Relaxed structures: WMoSi4

The amount of Fe in WMoSi4 was varied, by putting it in place of one Mo atom in cells of 36 and 24 atoms. In each cell the atoms and the lattice relaxed.

Fe substituting for Mo in WMoSi4 (C2/m), 16.7% Fe, spin-polarized, relaxed in PBEsol:
{"group": "C2/m", "cell": {"a": 12.337, "b": 9.571, "c": 8.415, "beta": 106.88}, "sites": [["Fe", "2a", 0, 0, 0], ["Mo", "2d", 0, 0.5, 0.5], ["Mo", "4g", 0, 0.3347, 0], ["Mo", "4h", 0, 0.1654, 0.5], ["Si", "4i", 0.0833, 0, 0.7497], ["Si", "4i", 0.0838, 0.5, 0.2492], ["Si", "4i", 0.1665, 0, 0.5009], ["Si", "4i", 0.1667, 0.5, 0.9997], ["Si", "8j", 0.0824, 0.1643, 0.2446], ["Si", "8j", 0.0829, 0.3332, 0.749], ["Si", "8j", 0.1642, 0.1653, 0.0013], ["Si", "8j", 0.1658, 0.3324, 0.4997], ["W", "4i", 0.2497, 0.5, 0.7487], ["W", "8j", 0.2493, 0.1665, 0.7511]]}

Fe substituting for Mo in WMoSi4 (C2/m), 25% Fe, spin-polarized, relaxed in PBEsol:
{"group": "C2/m", "cell": {"a": 12.729, "b": 6.376, "c": 8.398, "beta": 112.26}, "sites": [["Fe", "2a", 0, 0, 0], ["Mo", "2b", 0, 0.5, 0], ["Mo", "4h", 0, 0.2475, 0.5], ["Si", "4i", 0.0828, 0.5, 0.3336], ["Si", "4i", 0.0835, 0, 0.334], ["Si", "4i", 0.165, 0.5, 0.6664], ["Si", "4i", 0.1678, 0, 0.6669], ["Si", "8j", 0.0823, 0.2453, 0.837], ["Si", "8j", 0.1639, 0.2455, 0.1633], ["W", "4f", 0.25, 0.25, 0.5], ["W", "4i", 0.2489, 0.5, 0]]}
